Relaxed structures: Ni3C

In Ni3C, one Ni atom in 24 was replaced by Be or Ir. All runs used one cell of 32 atoms, in which the atoms and the lattice relaxed.

Be substituting for Ni in Ni3C (R-3c), 1 in 24, relaxed in r2SCAN:
32
Lattice="4.5585 -2.6244 4.2638 -4.5585 -2.6244 4.2638 0 -5.2318 -4.2534" pbc="T T T"
C 2.265 -6.541 -2.114
Ni 0.737 -6.511 -1.035
Ni -1.493 -5.27 -1.021
Ni 0.736 -3.944 -1.046
Ni -3.006 -7.825 1.07
Ni 1.529 -7.827 1.076
Be -0.815 -6.548 1.074
Ni 3.775 -6.548 1.074
Ni -3.006 -5.271 1.077
Ni 1.529 -5.269 1.072
Ni -0.753 -3.958 1.058
Ni 1.487 -2.626 1.079
Ni -0.745 -1.34 1.068
C -4.554 -5.238 2.135
C -2.279 -1.317 2.129
C 0.018 -5.242 2.151
Ni 0.736 -9.153 3.193
Ni -1.493 -7.827 3.169
Ni 0.737 -6.586 3.183
Ni -1.528 -5.234 3.173
Ni 3.027 -5.229 3.199
Ni -3.763 -3.932 3.2
Ni 0.805 -3.932 3.2
Ni -1.528 -2.631 3.228
Ni 3.027 -2.636 3.202
C 0.018 -2.622 4.25
C 2.265 -6.556 4.261
C -2.279 -6.548 4.272
C -4.554 -2.627 4.266
Ni -0.745 -6.525 5.333
Ni 1.487 -5.239 5.322
Ni -0.753 -3.907 5.343

Be substituting for Ni in Ni3C (R-3c), 1 in 24, relaxed in PBEsol:
32
Lattice="4.5362 -2.6132 4.2562 -4.5362 -2.6132 4.2562 0 -5.212 -4.2474" pbc="T T T"
C 2.257 -6.516 -2.113
Ni 0.733 -6.486 -1.039
Ni -1.482 -5.245 -1.024
Ni 0.732 -3.932 -1.047
C 2.268 -3.909 0.006
Ni -2.992 -7.793 1.068
Ni 1.521 -7.794 1.074
Be -0.809 -6.522 1.071
Ni 3.754 -6.522 1.071
Ni -2.992 -5.252 1.073
Ni 1.521 -5.251 1.068
Ni -0.748 -3.933 1.059
Ni 1.478 -2.616 1.076
Ni -0.741 -1.336 1.065
C -4.531 -5.216 2.13
C 0.016 -5.222 2.144
C -2.268 -1.31 2.126
Ni 0.732 -9.112 3.189
Ni -1.482 -7.799 3.166
Ni 0.733 -6.559 3.18
Ni -1.521 -5.21 3.17
Ni 3.011 -5.204 3.192
Ni -3.742 -3.916 3.194
Ni 0.8 -3.916 3.194
Ni -1.521 -2.623 3.219
Ni 3.011 -2.628 3.197
C 0.016 -2.61 4.244
C 2.257 -6.529 4.254
C -4.531 -2.616 4.258
Ni -0.741 -6.496 5.323
Ni 1.478 -5.217 5.313
Ni -0.748 -3.899 5.33

Be substituting for Ni in Ni3C (R-3c), 1 in 24, relaxed in HSE06:
32
Lattice="4.5702 -2.6214 4.2299 -4.5702 -2.6214 4.2299 0 -5.2375 -4.2268" pbc="T T T"
C 2.269 -6.542 -2.101
Ni 0.743 -6.525 -1.031
Ni -1.514 -5.278 -1.014
Ni 0.742 -3.93 -1.037
C -4.567 -7.859 0.005
C 2.286 -3.926 0.006
Ni -0.76 -3.975 1.043
Ni -3.022 -7.84 1.054
Ni 1.524 -7.841 1.056
Be -0.79 -6.55 1.06
Ni 3.799 -6.55 1.06
Ni -3.022 -5.259 1.066
Ni 1.524 -5.258 1.063
Ni 1.511 -2.622 1.067
Ni -0.751 -1.324 1.064
C -4.567 -5.24 2.115
C 0.019 -5.229 2.145
C -2.284 -1.314 2.11
Ni -1.514 -7.821 3.133
Ni -1.53 -5.246 3.14
Ni 0.742 -9.169 3.156
Ni 0.743 -6.574 3.151
Ni 3.04 -5.245 3.168
Ni -3.794 -3.931 3.173
Ni 0.804 -3.931 3.173
Ni -1.53 -2.615 3.207
Ni 3.04 -2.617 3.179
C 2.269 -6.557 4.221
C 0.019 -2.633 4.202
Ni -0.751 -6.537 5.283
Ni 1.511 -5.239 5.279
Ni -0.76 -3.887 5.304

Ir substituting for Ni in Ni3C (R-3c), 1 in 24, relaxed in r2SCAN:
32
Lattice="4.5589 -2.639 4.299 -4.5589 -2.639 4.299 0 -5.2988 -4.3116" pbc="T T T"
C -0.002 -2.651 -2.153
Ni 0.749 -6.6 -1.103
Ni -1.505 -5.276 -1.11
Ni 0.759 -3.984 -1.085
C 2.279 -3.967 0.006
Ni -3.045 -7.929 1.076
Ni 1.555 -7.928 1.055
Ir -0.825 -6.613 1.065
Ni 3.783 -6.613 1.065
Ni -3.045 -5.297 1.055
Ni 1.555 -5.299 1.076
Ni -0.754 -3.922 1.061
Ni 1.491 -2.641 1.074
Ni -0.752 -1.345 1.059
C 0.01 -5.241 2.179
C 2.273 -1.335 2.16
Ni 0.759 -9.242 3.216
Ni -1.505 -7.95 3.24
Ni 0.749 -6.626 3.233
Ni 3.037 -5.261 3.22
Ni -3.776 -3.964 3.221
Ni 0.825 -3.964 3.221
Ni -1.54 -2.69 3.165
Ni 3.037 -2.666 3.222
Ni -1.54 -5.237 3.277
C 2.273 -6.593 4.282
C 0.01 -2.687 4.263
Ni -0.752 -6.582 5.383
Ni 1.491 -5.287 5.368
Ni -0.754 -4.005 5.381
C 2.279 -3.96 6.436
C -0.002 -5.276 8.595

Ir substituting for Ni in Ni3C (R-3c), 1 in 24, relaxed in PBEsol:
32
Lattice="4.5411 -2.624 4.2903 -4.5411 -2.624 4.2903 0 -5.273 -4.3056" pbc="T T T"
C -0.004 -2.638 -2.148
Ni 0.746 -6.565 -1.104
Ni -1.497 -5.251 -1.109
Ni 0.754 -3.967 -1.084
C 2.27 -3.946 0.004
Ni -3.035 -7.885 1.069
Ni 1.549 -7.884 1.05
Ir -0.826 -6.579 1.061
Ni 3.765 -6.579 1.061
Ni -3.035 -5.272 1.053
Ni 1.549 -5.274 1.072
Ni -0.747 -3.899 1.058
Ni 1.485 -2.626 1.071
Ni -0.748 -1.339 1.058
C 0.012 -5.215 2.172
C 2.267 -1.323 2.153
Ni 0.754 -9.19 3.206
Ni -1.497 -7.907 3.232
Ni 0.746 -6.593 3.226
Ni 3.022 -5.233 3.214
Ni -3.762 -3.942 3.214
Ni 0.824 -3.942 3.214
Ni -1.534 -2.677 3.163
Ni 3.022 -2.652 3.214
Ni -1.534 -5.208 3.265
C 2.267 -6.561 4.275
C 0.012 -2.67 4.256
C 4.537 -2.622 4.286
Ni -0.748 -6.546 5.369
Ni 1.485 -5.259 5.357
Ni -0.747 -3.986 5.369
C 2.27 -3.939 6.424

Ir substituting for Ni in Ni3C (R-3c), 1 in 24, relaxed in HSE06:
32
Lattice="4.563 -2.6456 4.2667 -4.563 -2.6456 4.2667 0 -5.2999 -4.2718" pbc="T T T"
C 2.273 -6.628 -2.119
Ni 0.754 -6.607 -1.08
Ni -1.511 -5.287 -1.104
Ni 0.778 -3.964 -1.071
C 2.285 -3.965 0.025
Ni -3.055 -5.301 1.045
Ni -0.765 -3.961 1.048
Ni -0.761 -1.351 1.038
Ni 1.542 -7.952 1.056
Ni -3.055 -7.94 1.08
Ir -0.823 -6.621 1.063
Ni 3.799 -6.621 1.063
Ni 1.542 -5.289 1.07
Ni 1.506 -2.636 1.078
C 4.56 -5.296 2.131
C 0.008 -5.26 2.173
Ni -1.535 -2.685 3.133
Ni 0.778 -9.277 3.196
Ni -1.511 -7.954 3.23
Ni 0.754 -6.634 3.206
Ni 3.049 -5.288 3.196
Ni -3.785 -3.971 3.199
Ni 0.805 -3.971 3.199
Ni 3.049 -2.653 3.202
Ni -1.535 -5.256 3.264
C 2.273 -6.613 4.245
C 0.008 -2.681 4.225
C 4.56 -2.645 4.266
Ni 1.506 -5.305 5.32
Ni -0.765 -3.98 5.349
Ni -0.761 -6.591 5.359
C 2.285 -3.976 6.372
